Computed properties of WCrSi4 (Cmmm)

The starting structure is that of WSi2 (I4/mmm), with 1/2 of the W replaced by Cr in one ordered arrangement.

Method
The geometry is from LDA (VASP, 500 eV cutoff) under symmetry constraints. Values from the machine-learned potential SevenNet-0 follow a separate relaxation.

Computing times, on virtual CPUs of a shared server
Method | k-points | One run
LDA (VASP) | 10×10×9 | 1.8 min on 1 CPU
SevenNet-0 | n/a | under 1 s on 1 CPU
One run is the wall time to compute the 6-atom cell from scratch, at fixed geometry with those k-points, plus any analysis of its bands, orbitals and charges, which differs between methods.

The density of states is a broadened average over interpolated bands, and can be 20% or more from the value at the Fermi level itself. The properties listed below are for a state with no moment on Cr.

Structure
The crystal is orthorhombic (Cmmm). Its primitive cell in JSON:
{"lattice_angstrom": [[2.2143, -3.8206, 0.0], [2.2143, 3.8206, 0.0], [0.0, 0.0, 4.4192]], "species": ["Si", "Si", "Si", "Si", "Cr", "W"], "fractional": [[0.3378, 0.6622, 0.0], [0.6622, 0.3378, 0.0], [0.8331, 0.1669, 0.5], [0.1669, 0.8331, 0.5], [0.5, 0.5, 0.5], [0.0, 0.0, 0.0]]}

Stability
At 0 K, LDA finds no imaginary vibration at the zone centre.

Properties
Property | LDA | SevenNet-0
Formation energy (eV/atom) | −0.409 | −0.369
Volume per atom (Å³) | 12.46 | 12.84
Bulk modulus (GPa) | 224 | 222
Density of states at E_F (states/eV per atom) | 0.11 | n/a
Shear modulus (GPa) | 187 | 76
Debye temperature from elasticity (K) | 695 | 454
Highest phonon at Γ (cm⁻¹) | 470 | 425

It has no band gap in LDA, and the states at the Fermi level are mainly Cr d and W d.